Relaxed structures: MgHgSe2

In MgHgSe2, a fraction x of the Hg atoms was replaced by Zn. Every composition used one cell of 8 atoms with 2 of these sites, and the atoms and the lattice relaxed.

MgHgSe2 (Cm), relaxed in PBEsol (VASP):
{"group": "Cm", "cell": {"a": 14.188, "b": 4.301, "c": 7.331, "beta": 100.37}, "sites": [["Hg", "2a", 0.0027, 0.5, 0.5046], ["Hg", "2a", 0.2499, 0.5, 0.2392], ["Mg", "2a", 0.0002, 0, 0.0012], ["Mg", "2a", 0.2527, 0, 0.7489], ["Se", "2a", 0.0592, 0.5, 0.1776], ["Se", "2a", 0.0689, 0, 0.6993], ["Se", "2a", 0.3125, 0, 0.4375], ["Se", "2a", 0.3162, 0.5, 0.9219]]}

MgHgSe2 (Cm), relaxed in r2SCAN (GPAW):
{"group": "Cm", "cell": {"a": 14.254, "b": 4.315, "c": 7.389, "beta": 100.27}, "sites": [["Hg", "2a", 0.003, 0.5, 0.5039], ["Hg", "2a", 0.2498, 0.5, 0.2387], ["Mg", "2a", 0, 0, 0], ["Mg", "2a", 0.2529, 0, 0.7501], ["Se", "2a", 0.0581, 0.5, 0.1751], ["Se", "2a", 0.07, 0, 0.7015], ["Se", "2a", 0.3118, 0, 0.4401], ["Se", "2a", 0.3166, 0.5, 0.921]]}

MgHgSe2 (Cm), relaxed in MS1 (VASP):
{"group": "Cm", "cell": {"a": 14.261, "b": 4.321, "c": 7.367, "beta": 100.32}, "sites": [["Hg", "2a", 0.0025, 0.5, 0.5063], ["Hg", "2a", 0.2496, 0.5, 0.2377], ["Mg", "2a", 0.0004, 0, 0.0021], ["Mg", "2a", 0.2528, 0, 0.7478], ["Se", "2a", 0.0591, 0.5, 0.1788], ["Se", "2a", 0.069, 0, 0.6999], ["Se", "2a", 0.3124, 0, 0.4363], ["Se", "2a", 0.3164, 0.5, 0.9212]]}

MgHgSe2 (Cm), relaxed in PBEsol+D3 (SIESTA):
{"group": "Cm", "cell": {"a": 14.115, "b": 4.312, "c": 7.171, "beta": 101.51}, "sites": [["Hg", "2a", 0.246, 0.5, 0.212], ["Hg", "2a", 0.4998, 0, 0.5326], ["Mg", "2a", 0.0022, 0, 0.0212], ["Mg", "2a", 0.2539, 0, 0.7303], ["Se", "2a", 0.0581, 0.5, 0.1981], ["Se", "2a", 0.0722, 0, 0.7185], ["Se", "2a", 0.3111, 0, 0.4151], ["Se", "2a", 0.3189, 0.5, 0.9023]]}

Mg2ZnHgSe4 (Cm), relaxed in r2SCAN (GPAW):
{"group": "Cm", "cell": {"a": 13.961, "b": 4.198, "c": 7.248, "beta": 100.12}, "sites": [["Hg", "2a", 0.2517, 0.5, 0.2495], ["Mg", "2a", 0.0003, 0, 0.9957], ["Mg", "2a", 0.2483, 0, 0.7443], ["Se", "2a", 0.0568, 0.5, 0.1925], ["Se", "2a", 0.0611, 0, 0.6749], ["Se", "2a", 0.3137, 0.5, 0.9225], ["Se", "2a", 0.3262, 0, 0.4506], ["Zn", "2a", 0.0043, 0.5, 0.5003]]}

Mg2ZnHgSe4 (Cm), relaxed in PBEsol+D3 (SIESTA):
{"group": "Cm", "cell": {"a": 13.884, "b": 4.185, "c": 7.135, "beta": 100.67}, "sites": [["Hg", "2a", 0.2515, 0.5, 0.2446], ["Mg", "2a", 0.0006, 0, 0.0016], ["Mg", "2a", 0.2478, 0, 0.7393], ["Se", "2a", 0.0584, 0.5, 0.1966], ["Se", "2a", 0.0608, 0, 0.6799], ["Se", "2a", 0.3138, 0.5, 0.9188], ["Se", "2a", 0.3252, 0, 0.4436], ["Zn", "2a", 0.0043, 0.5, 0.5058]]}

MgZnSe2 (Cm), relaxed in MS1 (VASP):
{"group": "Cm", "cell": {"a": 13.672, "b": 4.116, "c": 7.142, "beta": 99.93}, "sites": [["Mg", "2a", 0.2509, 0.5, 0.2568], ["Mg", "2a", 0.4973, 0.5, 0.9972], ["Se", "2a", 0.1835, 0.5, 0.5735], ["Se", "2a", 0.188, 0, 0.0583], ["Se", "2a", 0.4297, 0, 0.8028], ["Se", "2a", 0.4421, 0.5, 0.3249], ["Zn", "2a", 0.2463, 0, 0.7502], ["Zn", "2a", 0.4999, 0, 0.5062]]}

MgZnSe2 (Cm), relaxed in HSE06 (VASP):
{"group": "Cm", "cell": {"a": 13.647, "b": 4.104, "c": 7.142, "beta": 99.86}, "sites": [["Mg", "2a", 0.2509, 0.5, 0.2562], ["Mg", "2a", 0.4976, 0.5, 0.9983], ["Se", "2a", 0.1837, 0.5, 0.572], ["Se", "2a", 0.188, 0, 0.0585], ["Se", "2a", 0.4303, 0, 0.8044], ["Se", "2a", 0.4416, 0.5, 0.3243], ["Zn", "2a", 0.2461, 0, 0.7496], ["Zn", "2a", 0.4995, 0, 0.5063]]}
